Relaxed structures: Sc2TiGa9

One point defect at a time was put into Sc2TiGa9: Ga vacancy (site 1 of 4); Sc interstitial. The perfect cell has 24 atoms. Its lattice was held, and the atoms relaxed.

Sc2TiGa9 (P4/mmm), relaxed in r2SCAN+D3(BJ):
{"group": "P4/mmm", "cell": {"a": 4.01, "c": 11.97}, "sites": [["Ga", "1c", 0.5, 0.5, 0], ["Ga", "2e", 0, 0.5, 0.5], ["Ga", "2h", 0.5, 0.5, 0.3315], ["Ga", "4i", 0, 0.5, 0.1616], ["Sc", "2g", 0, 0, 0.3296], ["Ti", "1a", 0, 0, 0]]}

A neutral Ga vacancy (site 1 of 4) in Sc2TiGa9 (P4/mmm), 24-atom cell, relaxed in r2SCAN:
{"group": "I4/mmm", "cell": {"a": 5.712, "c": 24.112}, "sites": [["Ga", "2b", 0, 0, 0.5], ["Ga", "4e", 0, 0, 0.1665], ["Ga", "4e", 0, 0, 0.3409], ["Ga", "8f", 0.25, 0.25, 0.25], ["Ga", "16m", 0.2405, 0.2405, 0.0767], ["Sc", "8g", 0, 0.5, 0.1641], ["Ti", "4c", 0, 0.5, 0]]}

A neutral Ga vacancy (site 1 of 4) in Sc2TiGa9 (P4/mmm), 24-atom cell, relaxed in PBEsol:
{"group": "I4/mmm", "cell": {"a": 5.677, "c": 23.977}, "sites": [["Ga", "2b", 0, 0, 0.5], ["Ga", "4e", 0, 0, 0.1664], ["Ga", "4e", 0, 0, 0.3406], ["Ga", "8f", 0.25, 0.25, 0.25], ["Ga", "16m", 0.2405, 0.2405, 0.0767], ["Sc", "8g", 0, 0.5, 0.164], ["Ti", "4c", 0, 0.5, 0]]}

A neutral Ga vacancy (site 1 of 4) in Sc2TiGa9 (P4/mmm), 24-atom cell, relaxed in r2SCAN+D3(BJ):
{"group": "I4/mmm", "cell": {"a": 5.671, "c": 23.94}, "sites": [["Ga", "2b", 0, 0, 0.5], ["Ga", "4e", 0, 0, 0.1665], ["Ga", "4e", 0, 0, 0.3407], ["Ga", "8f", 0.25, 0.25, 0.25], ["Ga", "16m", 0.2404, 0.2404, 0.0768], ["Sc", "8g", 0, 0.5, 0.1641], ["Ti", "4c", 0, 0.5, 0]]}

A neutral Sc interstitial in Sc2TiGa9 (P4/mmm), 24-atom cell, relaxed in r2SCAN:
{"group": "I4/mmm", "cell": {"a": 5.712, "c": 24.112}, "sites": [["Ga", "4e", 0, 0, 0.09], ["Ga", "4e", 0, 0, 0.2513], ["Ga", "4e", 0, 0, 0.3956], ["Ga", "8h", 0.2065, 0.2065, 0], ["Ga", "16m", 0.245, 0.245, 0.171], ["Sc", "2b", 0, 0, 0.5], ["Sc", "8g", 0, 0.5, 0.0835], ["Ti", "4d", 0, 0.5, 0.25]]}

A neutral Sc interstitial in Sc2TiGa9 (P4/mmm), 24-atom cell, relaxed in PBEsol:
{"group": "I4/mmm", "cell": {"a": 5.677, "c": 23.977}, "sites": [["Ga", "4e", 0, 0, 0.0904], ["Ga", "4e", 0, 0, 0.2515], ["Ga", "4e", 0, 0, 0.3961], ["Ga", "8h", 0.2074, 0.2074, 0], ["Ga", "16m", 0.2449, 0.2449, 0.171], ["Sc", "2b", 0, 0, 0.5], ["Sc", "8g", 0, 0.5, 0.0835], ["Ti", "4d", 0, 0.5, 0.25]]}

A neutral Sc interstitial in Sc2TiGa9 (P4/mmm), 24-atom cell, relaxed in r2SCAN+D3(BJ):
{"group": "I4/mmm", "cell": {"a": 5.671, "c": 23.94}, "sites": [["Ga", "4e", 0, 0, 0.09], ["Ga", "4e", 0, 0, 0.2514], ["Ga", "4e", 0, 0, 0.3957], ["Ga", "8h", 0.2068, 0.2068, 0], ["Ga", "16m", 0.2448, 0.2448, 0.1709], ["Sc", "2b", 0, 0, 0.5], ["Sc", "8g", 0, 0.5, 0.0835], ["Ti", "4d", 0, 0.5, 0.25]]}
